Relaxed structures: Si3CGe2

The amount of Ga in strained Si3CGe2 was varied, by putting it in place of one Si atom (next to 2 C) in cells of 30 and 12 atoms. In each cell the atoms and the lattice normal to the strained plane relaxed.

Si3CGe2 (Imm2), under +1.6% of biaxial strain in the (001) plane (on the ordered crystal's own axes), relaxed in PBEsol (GPAW):
{"group": "Imm2", "cell": {"a": 3.657, "b": 11.116, "c": 5.094}, "sites": [["C", "2a", 0, 0, 0.7516], ["Ge", "4d", 0, 0.336, 0.7541], ["Si", "2b", 0, 0.5, 0.0619], ["Si", "4d", 0, 0.1416, 0.9641]]}

Si3CGe2 (Imm2), under +1.6% of biaxial strain in the (001) plane (on the ordered crystal's own axes), relaxed in r2SCAN (VASP):
{"group": "Imm2", "cell": {"a": 3.657, "b": 11.116, "c": 5.109}, "sites": [["C", "2a", 0, 0, 0.7547], ["Ge", "4d", 0, 0.3359, 0.7527], ["Si", "2b", 0, 0.5, 0.0583], ["Si", "4d", 0, 0.1422, 0.9658]]}

Si3CGe2 (Imm2), under +1.6% of biaxial strain in the (001) plane (on the ordered crystal's own axes), relaxed in PBE (CP2K):
{"group": "Imm2", "cell": {"a": 3.657, "b": 11.116, "c": 5.18}, "sites": [["C", "2a", 0, 0, 0.7544], ["Ge", "4d", 0, 0.3363, 0.7526], ["Si", "2b", 0, 0.5, 0.0602], ["Si", "4d", 0, 0.1418, 0.9651]]}

Ga substituting for Si (next to 2 C) in Si3CGe2 (Imm2), under +1.6% of biaxial strain in the (001) plane (on the ordered crystal's own axes), 6.67% Ga, relaxed in PBEsol (GPAW):
30
Lattice="5.558 -5.4852 2.5732 5.558 5.4852 -2.5732 0 7.3149 5.1492" pbc="T T T"
Ge 3.706 3.659 -1.272
Ge 7.41 3.659 -1.272
Si 5.558 -0.052 0.316
Ga 5.558 3.653 0.314
Si 5.558 7.378 0.34
C 5.558 -1.872 1.29
C 5.558 1.627 1.343
Ge 1.819 1.838 1.327
Ge 9.297 1.838 1.327
C 5.558 9.194 1.303
C 5.558 5.68 1.354
Si 3.981 -1.836 2.364
Si 7.135 -1.836 2.364
Si 3.992 1.775 2.373
Si 7.124 1.775 2.373
Si 3.997 5.524 2.395
Si 7.119 5.524 2.395
Si 3.961 9.158 2.365
Si 7.155 9.158 2.365
Ge 3.757 3.641 3.847
Ge 7.359 3.641 3.847
Ge 3.71 -0.017 3.903
Ge 7.406 -0.017 3.903
Ge 3.718 7.337 3.897
Ge 7.398 7.337 3.897
Si 1.577 7.326 4.967
Si 9.539 7.326 4.967
Si 5.558 0.013 5.455
Si 5.558 3.635 5.452
C 5.558 1.829 6.452

Ga substituting for Si (next to 2 C) in Si3CGe2 (Imm2), under +1.6% of biaxial strain in the (001) plane (on the ordered crystal's own axes), 16.7% Ga, relaxed in PBEsol (GPAW):
12
Lattice="0 3.6644 5.2011 0 3.6497 -5.1909 -5.558 1.8249 -2.5954" pbc="T T T"
Ge -1.802 5.484 -3.89
Si -3.97 5.523 -2.819
Ga 0 1.83 -2.274
Si 0 5.488 -2.254
Ge -3.756 3.659 -1.295
C 0 3.802 -1.241
Ge -3.68 7.3 -1.238
Si -1.588 3.698 -0.224
Si -1.563 7.279 -0.199
Ge -1.878 5.475 1.357
Si -3.995 5.454 2.396
C 0 3.509 3.967

Ga substituting for Si (next to 2 C) in Si3CGe2 (Imm2), under +1.6% of biaxial strain in the (001) plane (on the ordered crystal's own axes), 16.7% Ga, relaxed in r2SCAN (VASP):
12
Lattice="0 3.6641 5.2003 0 3.65 -5.1905 -5.558 1.825 -2.5953" pbc="T T T"
Ge -1.804 5.482 -3.888
Si -3.969 5.52 -2.812
Ga 0 1.838 -2.298
Si 0 5.487 -2.255
Ge -3.754 3.657 -1.292
C 0 3.799 -1.231
Ge -3.678 7.301 -1.244
Si -1.589 3.695 -0.217
Si -1.566 7.282 -0.199
Ge -1.88 5.476 1.351
Si -3.992 5.457 2.396
C 0 3.509 3.975

Ga substituting for Si (next to 2 C) in Si3CGe2 (Imm2), under +1.6% of biaxial strain in the (001) plane (on the ordered crystal's own axes), 16.7% Ga, relaxed in PBE (CP2K):
12
Lattice="0 3.6619 5.2924 0 3.6522 -5.2855 -5.558 1.8261 -2.6427" pbc="T T T"
Ge -1.798 5.484 -3.963
Si -3.971 5.526 -2.868
Ga 0 1.825 -2.315
Si 0 5.487 -2.292
Ge -3.76 3.657 -1.321
C 0 3.804 -1.253
Ge -3.686 7.307 -1.273
Si -1.587 3.7 -0.226
Si -1.565 7.278 -0.211
Ge -1.872 5.481 1.369
Si -3.993 5.452 2.432
C 0 3.504 4.044
